Relaxed structures: Pt3Se4Te2

Sheets with different numbers of (0001) layers were taken from layered Pt3Se4Te2, stacked as in the bulk. Each sheet stands free in vacuum, and its atoms and in-plane lattice relaxed.

A sheet of Pt3Se4Te2 (P3m1), 1 layer, relaxed in PBE+D3(BJ):
9
Lattice="3.8547 0 0 -1.9273 3.3383 0 0 0 25.4466" pbc="T T F"
Se 1.927 1.113 6.424
Pt 0 0 7.732
Te 0 2.226 9.127
Se 1.927 1.113 11.457
Pt 0 0 12.738
Te 0 2.226 14.164
Se 1.927 1.113 16.544
Pt 0 0 17.771
Se 0 2.226 19.037

A sheet of Pt3Se4Te2 (P3m1), 2 layers, relaxed in PBE+D3(BJ):
18
Lattice="3.8647 0 0 -1.9323 3.3469 0 0 0 40.0572" pbc="T T F"
Se 1.932 1.116 6.417
Pt 0 0 7.719
Te 0 2.231 9.108
Se 1.932 1.116 11.442
Pt 0 0 12.717
Te 0 2.231 14.137
Se 1.932 1.116 16.466
Pt 0 0 17.694
Se 0 2.231 18.941
Se 1.932 1.116 21.109
Pt 0 0 22.39
Te 0 2.231 23.802
Se 1.932 1.116 26.106
Pt 0 0 27.387
Te 0 2.231 28.809
Se 1.932 1.116 31.18
Pt 0 0 32.403
Se 0 2.231 33.659
